Relaxed structures: BaSrSnO4

In BaSrSnO4, every Sr atom was replaced by Ca or Pb. Each began in the structure of BaSrSnO4, and the atoms and the lattice relaxed within its symmetry.

BaCaSnO4 (Cmcm), unstable to distortion according to a learned potential, relaxed in PBEsol:
{"group": "Cmcm", "cell": {"a": 5.776, "b": 12.558, "c": 5.784}, "sites": [["Ba", "4c", 0, 0.101, 0.75], ["Ca", "4c", 0, 0.3958, 0.75], ["O", "4c", 0, 0.0926, 0.25], ["O", "4c", 0, 0.4213, 0.25], ["O", "8d", 0.25, 0.25, 0], ["Sn", "4c", 0, 0.2541, 0.25]]}

BaCaSnO4 (Cmcm), unstable to distortion according to a learned potential, relaxed in r2SCAN:
{"group": "Cmcm", "cell": {"a": 5.775, "b": 12.673, "c": 5.783}, "sites": [["Ba", "4c", 0, 0.1, 0.75], ["Ca", "4c", 0, 0.3951, 0.75], ["O", "4c", 0, 0.0942, 0.25], ["O", "4c", 0, 0.4199, 0.25], ["O", "8d", 0.25, 0.25, 0], ["Sn", "4c", 0, 0.2541, 0.25]]}

BaPbSnO4 (Cmcm), unstable to distortion according to a learned potential, relaxed in PBEsol (doubtful: two programs disagree under PBEsol):
{"group": "Cmcm", "cell": {"a": 5.806, "b": 12.949, "c": 5.815}, "sites": [["Ba", "4c", 0, 0.1025, 0.75], ["O", "4c", 0, 0.0923, 0.25], ["O", "4c", 0, 0.4121, 0.25], ["O", "8d", 0.25, 0.25, 0], ["Pb", "4c", 0, 0.3989, 0.75], ["Sn", "4c", 0, 0.2505, 0.25]]}

BaPbSnO4 (Cmcm), unstable to distortion according to a learned potential, relaxed in r2SCAN (doubtful: two programs disagree under PBEsol):
{"group": "Cmcm", "cell": {"a": 5.811, "b": 13.069, "c": 5.819}, "sites": [["Ba", "4c", 0, 0.1017, 0.75], ["O", "4c", 0, 0.0941, 0.25], ["O", "4c", 0, 0.4108, 0.25], ["O", "8d", 0.25, 0.25, 0], ["Pb", "4c", 0, 0.3989, 0.75], ["Sn", "4c", 0, 0.2507, 0.25]]}

BaCaSnO4 (Cmcm), held on the lattice of BaSrSnO4, relaxed in HSE06:
{"group": "Cmcm", "cell": {"a": 5.805, "b": 12.932, "c": 5.809}, "sites": [["Ba", "4c", 0, 0.1004, 0.75], ["Ca", "4c", 0, 0.3953, 0.75], ["O", "4c", 0, 0.0951, 0.25], ["O", "4c", 0, 0.4167, 0.25], ["O", "8d", 0.25, 0.25, 0], ["Sn", "4c", 0, 0.253, 0.25]]}

BaCaSnO4 (Cmcm), held on the lattice of BaSrSnO4, relaxed in PBEsol:
{"group": "Cmcm", "cell": {"a": 5.806, "b": 12.852, "c": 5.81}, "sites": [["Ba", "4c", 0, 0.101, 0.75], ["Ca", "4c", 0, 0.3968, 0.75], ["O", "4c", 0, 0.0935, 0.25], ["O", "4c", 0, 0.419, 0.25], ["O", "8d", 0.25, 0.25, 0], ["Sn", "4c", 0, 0.2532, 0.25]]}

BaCaSnO4 (Cmcm), held on the lattice of BaSrSnO4, relaxed in r2SCAN:
{"group": "Cmcm", "cell": {"a": 5.811, "b": 12.982, "c": 5.814}, "sites": [["Ba", "4c", 0, 0.1001, 0.75], ["Ca", "4c", 0, 0.3952, 0.75], ["O", "4c", 0, 0.0953, 0.25], ["O", "4c", 0, 0.4172, 0.25], ["O", "8d", 0.25, 0.25, 0], ["Sn", "4c", 0, 0.2532, 0.25]]}
